Relaxed structures: HfZr4TiN6

In HfZr4TiN6, every Hf atom was replaced by Nb, Ta or W. Each began in the structure of HfZr4TiN6, and the atoms and the lattice relaxed within its symmetry.

HfZr4TiN6 (P4mm), relaxed in r2SCAN+D3(BJ)-ATM:
{"group": "P4mm", "cell": {"a": 3.196, "c": 13.575}, "sites": [["Hf", "1a", 0, 0, 0.5075], ["N", "1a", 0, 0, 0.3398], ["N", "1a", 0, 0, 0.6643], ["N", "1a", 0, 0, 0.9972], ["N", "1b", 0.5, 0.5, 0.1651], ["N", "1b", 0.5, 0.5, 0.5055], ["N", "1b", 0.5, 0.5, 0.8281], ["Ti", "1b", 0.5, 0.5, 0.6682], ["Zr", "1a", 0, 0, 0.1682], ["Zr", "1a", 0, 0, 0.8246], ["Zr", "1b", 0.5, 0.5, 0.3341], ["Zr", "1b", 0.5, 0.5, 0.9974]]}

NbZr4TiN6 (P4mm), relaxed in PBEsol:
{"group": "P4mm", "cell": {"a": 3.167, "c": 13.419}, "sites": [["N", "1a", 0, 0, 0.3374], ["N", "1a", 0, 0, 0.6642], ["N", "1a", 0, 0, 0.997], ["N", "1b", 0.5, 0.5, 0.1692], ["N", "1b", 0.5, 0.5, 0.5069], ["N", "1b", 0.5, 0.5, 0.8252], ["Nb", "1a", 0, 0, 0.507], ["Ti", "1b", 0.5, 0.5, 0.6612], ["Zr", "1a", 0, 0, 0.1677], ["Zr", "1a", 0, 0, 0.8252], ["Zr", "1b", 0.5, 0.5, 0.3413], ["Zr", "1b", 0.5, 0.5, 0.9976]]}

NbZr4TiN6 (P4mm), relaxed in r2SCAN+D3(BJ)-ATM:
{"group": "P4mm", "cell": {"a": 3.183, "c": 13.503}, "sites": [["N", "1a", 0, 0, 0.3371], ["N", "1a", 0, 0, 0.6647], ["N", "1a", 0, 0, 0.9961], ["N", "1b", 0.5, 0.5, 0.1702], ["N", "1b", 0.5, 0.5, 0.5065], ["N", "1b", 0.5, 0.5, 0.8255], ["Nb", "1a", 0, 0, 0.508], ["Ti", "1b", 0.5, 0.5, 0.66], ["Zr", "1a", 0, 0, 0.167], ["Zr", "1a", 0, 0, 0.8248], ["Zr", "1b", 0.5, 0.5, 0.3419], ["Zr", "1b", 0.5, 0.5, 0.9983]]}

TaZr4TiN6 (P4mm), relaxed in PBEsol:
{"group": "P4mm", "cell": {"a": 3.166, "c": 13.401}, "sites": [["N", "1a", 0, 0, 0.3396], ["N", "1a", 0, 0, 0.6628], ["N", "1a", 0, 0, 0.9971], ["N", "1b", 0.5, 0.5, 0.1683], ["N", "1b", 0.5, 0.5, 0.5066], ["N", "1b", 0.5, 0.5, 0.8258], ["Ta", "1a", 0, 0, 0.507], ["Ti", "1b", 0.5, 0.5, 0.6631], ["Zr", "1a", 0, 0, 0.1683], ["Zr", "1a", 0, 0, 0.8247], ["Zr", "1b", 0.5, 0.5, 0.3392], ["Zr", "1b", 0.5, 0.5, 0.9975]]}

TaZr4TiN6 (P4mm), relaxed in r2SCAN+D3(BJ)-ATM:
{"group": "P4mm", "cell": {"a": 3.181, "c": 13.478}, "sites": [["N", "1a", 0, 0, 0.34], ["N", "1a", 0, 0, 0.663], ["N", "1a", 0, 0, 0.9963], ["N", "1b", 0.5, 0.5, 0.1689], ["N", "1b", 0.5, 0.5, 0.506], ["N", "1b", 0.5, 0.5, 0.8261], ["Ta", "1a", 0, 0, 0.5081], ["Ti", "1b", 0.5, 0.5, 0.662], ["Zr", "1a", 0, 0, 0.168], ["Zr", "1a", 0, 0, 0.8239], ["Zr", "1b", 0.5, 0.5, 0.3395], ["Zr", "1b", 0.5, 0.5, 0.9982]]}

WZr4TiN6 (P4mm), unstable to distortion according to a learned potential, relaxed in PBEsol:
{"group": "P4mm", "cell": {"a": 3.159, "c": 13.347}, "sites": [["N", "1a", 0, 0, 0.3387], ["N", "1a", 0, 0, 0.6617], ["N", "1a", 0, 0, 0.9972], ["N", "1b", 0.5, 0.5, 0.1701], ["N", "1b", 0.5, 0.5, 0.5082], ["N", "1b", 0.5, 0.5, 0.8239], ["Ti", "1b", 0.5, 0.5, 0.6611], ["W", "1a", 0, 0, 0.5055], ["Zr", "1a", 0, 0, 0.1682], ["Zr", "1a", 0, 0, 0.8249], ["Zr", "1b", 0.5, 0.5, 0.3433], ["Zr", "1b", 0.5, 0.5, 0.9971]]}

WZr4TiN6 (P4mm), unstable to distortion according to a learned potential, relaxed in r2SCAN+D3(BJ)-ATM:
{"group": "P4mm", "cell": {"a": 3.173, "c": 13.432}, "sites": [["N", "1a", 0, 0, 0.3375], ["N", "1a", 0, 0, 0.6622], ["N", "1a", 0, 0, 0.9968], ["N", "1b", 0.5, 0.5, 0.1709], ["N", "1b", 0.5, 0.5, 0.5089], ["N", "1b", 0.5, 0.5, 0.8236], ["Ti", "1b", 0.5, 0.5, 0.6599], ["W", "1a", 0, 0, 0.5053], ["Zr", "1a", 0, 0, 0.1677], ["Zr", "1a", 0, 0, 0.8248], ["Zr", "1b", 0.5, 0.5, 0.3452], ["Zr", "1b", 0.5, 0.5, 0.9972]]}

WZr4TiN6 (P4mm), held on the lattice of HfZr4TiN6, relaxed in r2SCAN:
{"group": "P4mm", "cell": {"a": 3.202, "c": 13.607}, "sites": [["N", "1a", 0, 0, 0.3383], ["N", "1a", 0, 0, 0.6624], ["N", "1a", 0, 0, 0.9961], ["N", "1b", 0.5, 0.5, 0.1714], ["N", "1b", 0.5, 0.5, 0.508], ["N", "1b", 0.5, 0.5, 0.8241], ["Ti", "1b", 0.5, 0.5, 0.658], ["W", "1a", 0, 0, 0.5068], ["Zr", "1a", 0, 0, 0.1675], ["Zr", "1a", 0, 0, 0.8239], ["Zr", "1b", 0.5, 0.5, 0.3455], ["Zr", "1b", 0.5, 0.5, 0.9979]]}

WZr4TiN6 (P4mm), held on the lattice of HfZr4TiN6, relaxed in PBEsol:
{"group": "P4mm", "cell": {"a": 3.18, "c": 13.501}, "sites": [["N", "1a", 0, 0, 0.3393], ["N", "1a", 0, 0, 0.6617], ["N", "1a", 0, 0, 0.9969], ["N", "1b", 0.5, 0.5, 0.1704], ["N", "1b", 0.5, 0.5, 0.5077], ["N", "1b", 0.5, 0.5, 0.824], ["Ti", "1b", 0.5, 0.5, 0.6597], ["W", "1a", 0, 0, 0.5065], ["Zr", "1a", 0, 0, 0.1682], ["Zr", "1a", 0, 0, 0.8243], ["Zr", "1b", 0.5, 0.5, 0.3439], ["Zr", "1b", 0.5, 0.5, 0.9974]]}

WZr4TiN6 (P4mm), held on the lattice of HfZr4TiN6, relaxed in r2SCAN+D3(BJ)-ATM:
{"group": "P4mm", "cell": {"a": 3.196, "c": 13.575}, "sites": [["N", "1a", 0, 0, 0.3381], ["N", "1a", 0, 0, 0.6623], ["N", "1a", 0, 0, 0.9962], ["N", "1b", 0.5, 0.5, 0.1713], ["N", "1b", 0.5, 0.5, 0.5082], ["N", "1b", 0.5, 0.5, 0.8239], ["Ti", "1b", 0.5, 0.5, 0.6584], ["W", "1a", 0, 0, 0.5065], ["Zr", "1a", 0, 0, 0.1676], ["Zr", "1a", 0, 0, 0.8241], ["Zr", "1b", 0.5, 0.5, 0.3455], ["Zr", "1b", 0.5, 0.5, 0.9977]]}
